Computed properties of In2AlN2As (P3m1)

In2AlN2As was modelled from In2AlP2As (P3m1; itself made from InP by substitution) by replacing P by N.

Method
We optimised the atoms and lattice with plane-wave PBEsol in VASP, keeping the symmetry. For comparison we relaxed it with the machine-learned potential PET-OMat-S.

Computing times, on virtual CPUs of a shared server
Method | k-points | One run
PBEsol (VASP) | 11×11×4 | not given
r2SCAN (GPAW) | 11×11×4 | 3.7 min on 6 CPUs
PET-OMat-S | n/a | under 1 s on 1 CPU
One run is the wall time to compute the 6-atom cell from scratch, at fixed geometry with those k-points, plus any analysis of its bands, orbitals and charges, which differs between methods.

An atom moved by 1.1 Å as the cell relaxed, so its bonds may not be those that it was built with. The cell's proportions changed by 44% as it relaxed. A machine-learned potential finds that this structure, once disturbed, distorts and gains at least 102 meV per atom. The density of states is a broadened average over interpolated bands, and can be 20% or more from the value at the Fermi level itself. PBEsol: This metal's shear constants change too much with the k-mesh or smearing to give.

Structure
The crystal is trigonal (P3m1). Its primitive cell in JSON:
{"lattice_angstrom": [[3.2202, 0.0, 0.0], [-1.6101, 2.7887, 0.0], [0.0, 0.0, 11.3711]], "species": ["Al", "N", "N", "As", "In", "In"], "fractional": [[0.6667, 0.3333, 0.2758], [0.0, 0.0, 0.2277], [0.3333, 0.6667, 0.9532], [0.6667, 0.3333, 0.4991], [0.0, 0.0, 0.0334], [0.3333, 0.6667, 0.7609]]}

Properties
Property | Method and value
Formation energy (eV/atom) | PBEsol gives −0.130, PET-OMat-S gives −0.103
Volume per atom (Å³) | PBEsol gives 17.02, PET-OMat-S gives 17.84
Density of states at E_F (states/eV per atom) | PBEsol gives 0.21
Highest phonon at Γ (cm⁻¹) | PBEsol gives 593, PET-OMat-S gives 554

It has no band gap in PBEsol.

Stability
At 0 K, PBEsol finds it unstable against strain.